Relaxed structures: CdZn7SeTe7

One point defect at a time was put into CdZn7SeTe7: Zn vacancy (site 1 of 7); Te-on-Zn antisite (site 6 of 7); Se interstitial. The perfect cell has 32 atoms. Its lattice was held, and the atoms relaxed.

CdZn7SeTe7 (P1), relaxed in r2SCAN:
32
Lattice="-8.035 2.1545 0.0014 0 8.6179 0 -1.0916 -2.1545 -13.2176" pbc="T T T"
Te -4.59 2.155 -12.235
Te -4.59 6.464 -12.235
Te -8.91 2.154 -11.659
Te -8.91 6.463 -11.659
Zn -2.241 2.154 -11.004
Zn -2.241 6.463 -11.004
Zn -6.558 2.155 -10.431
Zn -6.558 6.464 -10.431
Te -6.367 4.31 -8.885
Te -6.367 8.619 -8.885
Te -2.597 2.154 -8.401
Te -2.597 6.463 -8.401
Zn -3.973 -0.001 -7.759
Zn -3.973 4.308 -7.759
Zn -8.333 4.309 -7.071
Zn -8.333 8.618 -7.071
Se -8.213 2.155 -5.734
Se -8.213 6.464 -5.734
Te -4.241 4.309 -5.163
Te -4.241 8.618 -5.163
Cd -5.875 2.154 -4.474
Cd -5.875 6.463 -4.474
Zn -1.892 0.001 -3.938
Zn -1.892 4.31 -3.938
Te -1.733 2.155 -2.385
Te -1.733 6.464 -2.385
Te -6.097 2.154 -1.676
Te -6.097 6.463 -1.676
Zn -7.475 4.308 -1.047
Zn -7.475 8.617 -1.047
Zn -3.689 2.155 -0.561
Zn -3.689 6.464 -0.561

CdZn7SeTe7 (P1), relaxed in PBEsol:
32
Lattice="-7.9678 2.1379 0.0027 0 8.5518 0 -1.0803 -2.1379 -13.1077" pbc="T T T"
Te -4.551 2.139 -12.134
Te -4.551 6.415 -12.134
Te -8.835 2.137 -11.561
Te -8.835 6.413 -11.561
Zn -2.221 2.137 -10.912
Zn -2.221 6.413 -10.912
Zn -6.501 2.139 -10.345
Zn -6.501 6.415 -10.345
Te -6.314 4.277 -8.813
Te -6.314 8.553 -8.813
Te -2.574 2.137 -8.328
Te -2.574 6.413 -8.328
Zn -3.94 -0.001 -7.696
Zn -3.94 4.275 -7.696
Zn -8.258 4.277 -7.008
Zn -8.258 8.553 -7.008
Se -8.14 2.139 -5.685
Se -8.14 6.415 -5.685
Te -4.206 4.275 -5.117
Te -4.206 8.551 -5.117
Cd -5.823 2.137 -4.435
Cd -5.823 6.413 -4.435
Zn -1.874 0.001 -3.903
Zn -1.874 4.277 -3.903
Te -1.72 2.139 -2.364
Te -1.72 6.415 -2.364
Te -6.047 2.137 -1.664
Te -6.047 6.413 -1.664
Zn -7.413 4.275 -1.038
Zn -7.413 8.551 -1.038
Zn -3.659 2.139 -0.558
Zn -3.659 6.415 -0.558

A neutral Zn vacancy (site 1 of 7) in CdZn7SeTe7 (P1), 32-atom cell, relaxed in r2SCAN:
31
Lattice="-8.035 2.1545 0.0014 0 8.6179 0 -1.0916 -2.1545 -13.2176" pbc="T T T"
Te -4.506 2.146 -12.167
Te -4.583 6.458 -12.238
Te -8.989 2.273 -11.6
Te -8.971 6.368 -11.588
Zn -2.177 6.469 -11.043
Zn -6.577 2.158 -10.523
Zn -6.586 6.469 -10.456
Te -6.351 4.298 -8.896
Te -6.361 8.638 -8.905
Te -2.523 2.157 -8.576
Te -2.596 6.469 -8.413
Zn -3.929 0.073 -7.817
Zn -3.927 4.241 -7.821
Zn -8.385 4.307 -7.1
Zn -8.325 8.625 -7.079
Se -8.202 2.157 -5.725
Se -8.199 6.464 -5.737
Te -4.214 4.29 -5.195
Te -4.221 8.629 -5.194
Cd -5.856 6.455 -4.488
Cd -5.874 2.152 -4.439
Zn -1.882 -0.002 -3.93
Zn -1.872 4.306 -3.935
Te -1.76 2.154 -2.364
Te -1.747 6.458 -2.364
Te -6.11 6.456 -1.678
Te -6.136 2.156 -1.638
Zn -7.523 4.32 -0.967
Zn -7.507 8.6 -0.957
Zn -3.725 2.214 -0.501
Zn -3.71 6.392 -0.508

A neutral Zn vacancy (site 1 of 7) in CdZn7SeTe7 (P1), 32-atom cell, relaxed in PBEsol:
31
Lattice="-7.9678 2.1379 0.0027 0 8.5518 0 -1.0803 -2.1379 -13.1077" pbc="T T T"
Te -4.544 6.408 -12.132
Te -4.427 2.131 -12.034
Te -0.977 0.164 -11.487
Te -0.96 4.135 -11.472
Zn -2.141 6.421 -10.959
Zn -6.531 2.145 -10.452
Zn -6.541 6.414 -10.373
Te -6.293 4.26 -8.824
Te -6.311 8.575 -8.843
Te -2.483 2.139 -8.573
Te -2.572 6.421 -8.346
Zn -3.893 0.085 -7.767
Zn -3.88 4.195 -7.767
Zn -8.316 4.272 -7.049
Zn -8.249 8.561 -7.017
Se -8.129 2.145 -5.676
Se -8.124 6.41 -5.692
Te -4.173 4.25 -5.159
Te -4.186 8.57 -5.159
Cd -5.796 6.404 -4.454
Cd -5.825 2.138 -4.383
Zn -1.868 -0.002 -3.894
Zn -1.852 4.273 -3.899
Te -1.753 2.138 -2.337
Te -1.733 6.408 -2.338
Te -6.057 6.404 -1.665
Te -6.092 2.142 -1.604
Zn -7.468 4.293 -0.944
Zn -7.446 8.528 -0.932
Zn -3.694 2.205 -0.485
Zn -3.678 6.335 -0.495

A neutral Te-on-Zn antisite (site 6 of 7) in CdZn7SeTe7 (P1), 32-atom cell, relaxed in r2SCAN:
32
Lattice="-8.035 2.1545 0.0014 0 8.6179 0 -1.0916 -2.1545 -13.2176" pbc="T T T"
Te -4.506 6.595 -12.272
Te -4.514 2.236 -12.207
Te -8.862 2.191 -11.698
Te -8.86 6.503 -11.232
Zn -2.221 6.567 -10.956
Zn -2.205 2.133 -10.92
Zn -6.525 2.185 -10.472
Zn -6.362 6.518 -10.387
Te -6.338 0.066 -8.88
Te -6.314 4.324 -8.915
Te -2.611 6.503 -8.363
Te -2.57 2.115 -8.341
Zn -3.932 4.288 -7.818
Zn -3.992 0.022 -7.708
Zn -8.275 4.336 -7.096
Zn -8.324 8.658 -7.09
Se -8.2 2.193 -5.761
Se -8.199 6.496 -5.771
Te -4.296 4.27 -5.253
Te -4.313 8.718 -5.154
Cd -5.835 6.489 -4.576
Cd -5.958 2.224 -4.342
Zn -1.954 4.221 -4.066
Zn -1.921 0.141 -4.045
Te -2.168 6.493 -2.697
Te -1.607 2.183 -2.418
Te -6.002 6.268 -1.744
Te -5.964 2.022 -1.611
Zn -7.333 4.111 -1.084
Te -0.093 5.754 -0.82
Zn -3.599 2.348 -0.675
Zn -3.679 6.561 -0.476

A neutral Te-on-Zn antisite (site 6 of 7) in CdZn7SeTe7 (P1), 32-atom cell, relaxed in PBEsol:
32
Lattice="-7.9678 2.1379 0.0027 0 8.5518 0 -1.0803 -2.1379 -13.1077" pbc="T T T"
Te -4.461 6.571 -12.173
Te -4.472 2.223 -12.111
Te -8.783 2.183 -11.611
Te -8.785 6.467 -11.156
Zn -2.199 6.531 -10.861
Zn -2.179 2.126 -10.842
Zn -6.468 2.176 -10.391
Zn -6.304 6.477 -10.31
Te -6.288 0.074 -8.81
Te -6.262 4.3 -8.849
Te -2.539 2.095 -8.276
Te -2.585 6.446 -8.286
Zn -3.9 4.245 -7.756
Zn -3.958 0.019 -7.647
Zn -8.194 4.313 -7.032
Zn -8.245 8.598 -7.022
Se -8.119 2.184 -5.708
Se -8.111 6.453 -5.718
Te -4.26 4.216 -5.203
Te -4.275 8.655 -5.106
Cd -5.764 6.431 -4.524
Cd -5.91 2.197 -4.274
Zn -1.896 0.159 -4.007
Zn -1.925 4.189 -4.034
Te -2.199 6.452 -2.691
Te -1.584 2.18 -2.386
Te -5.945 6.207 -1.726
Te -5.948 1.923 -1.563
Zn -7.254 4.054 -1.082
Te -0.141 5.678 -0.827
Zn -3.583 2.342 -0.683
Zn -3.647 6.526 -0.456

A neutral Se interstitial in CdZn7SeTe7 (P1), 32-atom cell, relaxed in r2SCAN:
33
Lattice="-8.035 2.1545 0.0014 0 8.6179 0 -1.0916 -2.1545 -13.2176" pbc="T T T"
Te -4.568 2.386 -12.272
Te -4.455 6.79 -12.038
Te -8.824 2.302 -11.674
Te -8.87 6.571 -11.593
Zn -2.231 2.244 -11.056
Zn -2.097 6.643 -10.914
Zn -6.471 2.299 -10.439
Zn -6.511 6.584 -10.377
Te -6.355 0.143 -8.871
Te -6.314 4.414 -8.874
Te -2.525 2.117 -8.48
Te -2.546 6.52 -8.365
Zn -3.853 4.287 -7.922
Zn -3.963 0.042 -7.755
Zn -8.311 4.345 -7.085
Zn -8.3 8.725 -7.045
Se -8.24 6.513 -5.796
Se -8.184 2.227 -5.692
Te -4.099 4.12 -5.367
Te -4.248 8.514 -5.179
Cd -5.835 6.237 -4.841
Cd -5.82 2.092 -4.451
Zn -1.882 4.31 -3.952
Zn -1.897 -0.046 -3.931
Te -1.941 2.155 -2.401
Te -1.643 6.44 -2.351
Te -5.742 5.316 -2.18
Te -6.22 2.25 -1.663
Se -5.341 7.794 -1.713
Zn -7.793 4.324 -1.026
Zn -7.458 8.66 -0.943
Zn -3.827 2.338 -0.521
Zn -3.487 6.849 -0.397

A neutral Se interstitial in CdZn7SeTe7 (P1), 32-atom cell, relaxed in PBEsol:
33
Lattice="-7.9678 2.1379 0.0027 0 8.5518 0 -1.0803 -2.1379 -13.1077" pbc="T T T"
Te -4.532 2.372 -12.175
Te -4.423 6.739 -11.937
Te -8.745 2.278 -11.578
Te -8.799 6.517 -11.492
Zn -2.213 2.219 -10.969
Zn -2.08 6.589 -10.822
Zn -6.414 2.278 -10.35
Zn -6.459 6.531 -10.288
Te -6.304 0.14 -8.797
Te -6.263 4.379 -8.796
Te -2.499 2.091 -8.408
Te -2.523 6.469 -8.289
Zn -3.816 4.249 -7.871
Zn -3.934 0.037 -7.684
Zn -8.237 4.314 -7.015
Zn -8.224 8.658 -6.978
Se -8.171 6.465 -5.736
Se -8.113 2.212 -5.64
Te -4.064 4.086 -5.327
Te -4.223 8.44 -5.124
Cd -5.793 6.173 -4.775
Cd -5.766 2.079 -4.421
Zn -1.884 -0.038 -3.897
Zn -1.873 4.29 -3.91
Te -1.923 2.145 -2.384
Te -1.646 6.401 -2.327
Te -5.628 5.25 -2.138
Se -5.295 7.784 -1.752
Te -6.157 2.229 -1.658
Zn -7.716 4.31 -1.027
Zn -7.407 8.572 -0.933
Zn -3.789 2.32 -0.514
Zn -3.485 6.803 -0.406
